Relaxed structures: Ti4PtPd3Si8

Shear strain was applied to Ti4PtPd3Si8 between [010] and [001]. The strain is the decrease of the right angle between them, in hundredths of a radian. Indices refer to the conventional cell of the ordered crystal (Pm). Only the atoms relaxed in the strained cells.

Ti4PtPd3Si8 (Pm), +1.2% shear strain between [010] and [001], relaxed in PBE (VASP):
16
Lattice="-0.0076 -1.2613 6.4198 -3.6447 -0.0219 0 -0.0607 -10.1179 -0.0001" pbc="T T T"
Si -3.653 -3.254 0.15
Ti -0.043 -5.693 0.561
Si -0.055 -8.276 0.803
Ti -0.005 -0.913 1.481
Ti -1.84 -3.588 1.982
Si -1.855 -6.544 2.25
Pd -1.88 -9.03 2.446
Si -3.67 -5.095 3.169
Si -1.83 -1.365 3.212
Si -0.068 -9.994 4.149
Pd -0.061 -7.513 4.119
Ti -3.653 -2.72 4.42
Pd -1.849 -5.212 4.89
Si -1.874 -8.243 5.661
Pt -1.885 -10.733 5.812
Si -1.837 -3.014 6.252

Ti4PtPd3Si8 (Pm), +2.4% shear strain between [010] and [001], relaxed in PBE (VASP):
16
Lattice="-0.0151 -1.2613 6.4198 -3.6447 -0.0437 0 -0.1214 -10.1179 -0.0001" pbc="T T T"
Si -3.661 -3.276 0.152
Ti -0.086 -5.693 0.561
Si -0.111 -8.277 0.802
Ti -3.655 -0.957 1.482
Ti -1.859 -3.598 1.984
Si -1.887 -6.555 2.25
Pd -1.937 -9.04 2.444
Si -3.696 -5.118 3.17
Si -1.838 -1.375 3.213
Si -0.136 -9.994 4.149
Pd -0.123 -7.515 4.117
Ti -3.661 -2.741 4.42
Pd -1.874 -5.221 4.89
Si -1.927 -8.254 5.66
Pt -1.947 -10.744 5.812
Si -1.851 -3.025 6.252

Ti4PtPd3Si8 (Pm), +3.6% shear strain between [010] and [001], relaxed in PBE (VASP):
16
Lattice="-0.0227 -1.2613 6.4198 -3.6447 -0.0656 0 -0.1822 -10.1179 -0.0001" pbc="T T T"
Si -3.669 -3.298 0.153
Ti -0.129 -5.694 0.561
Si -0.167 -8.278 0.8
Ti -3.66 -0.979 1.481
Ti -1.876 -3.61 1.987
Si -1.919 -6.565 2.248
Pd -1.996 -9.05 2.442
Si -3.72 -5.14 3.173
Si -1.846 -1.385 3.213
Si -0.205 -9.995 4.149
Pd -0.186 -7.518 4.115
Ti -3.669 -2.762 4.42
Pd -1.899 -5.228 4.89
Si -1.979 -8.265 5.659
Pt -2.011 -10.756 5.811
Si -1.865 -3.036 6.254
